Relaxed structures: TlInS2

Films of TlInS2 with (11-20) faces were cut to different thicknesses. Each has the bulk's composition, and bare surfaces. The in-plane lattice was held at the bulk's, and all atoms relaxed.

The (11-20) surface of TlInS2 (R-3m), 3.8 Å film, relaxed in PBEsol (GPAW):
8
Lattice="7.6337 -0.0002 0 -1.9299 6.3621 0 0 0 14.9192" pbc="T T F"
S 1.863 1.197 6.393
S 3.841 5.165 6.393
Tl -0.965 3.181 6.472
In 3.817 0 7.402
In 2.852 3.181 7.517
Tl 0 0 8.447
S 4.806 1.984 8.526
S 0.898 4.378 8.526

The (11-20) surface of TlInS2 (R-3m), 5.8 Å film, relaxed in PBEsol (GPAW):
12
Lattice="7.6337 -0.0002 0 -1.9299 6.3621 0 0 0 16.8383" pbc="T T F"
Tl -0.965 3.181 6.306
S 2.038 1.549 6.456
S 3.666 4.813 6.456
In 3.817 0 6.808
Tl 0 0 8.419
S 5.076 1.782 8.419
In 2.852 3.181 8.419
S 0.628 4.58 8.419
In 3.817 0 10.03
S 2.038 1.549 10.382
S 3.666 4.813 10.382
Tl -0.965 3.181 10.533

The (11-20) surface of TlInS2 (R-3m), 7.7 Å film, relaxed in PBEsol (GPAW):
16
Lattice="7.6337 -0.0002 0 -1.9299 6.3621 0 0 0 18.7575" pbc="T T F"
S 1.95 1.248 6.056
S 3.753 5.114 6.056
Tl -0.965 3.181 6.185
In 3.817 0 7.103
In 2.852 3.181 7.307
Tl 0 0 8.121
S 4.839 1.97 8.278
S 0.865 4.392 8.278
S 1.83 1.211 10.48
S 3.874 5.151 10.48
Tl -0.965 3.181 10.637
In 3.817 0 11.45
In 2.852 3.181 11.655
Tl 0 0 12.573
S 4.718 1.933 12.702
S 0.985 4.429 12.702
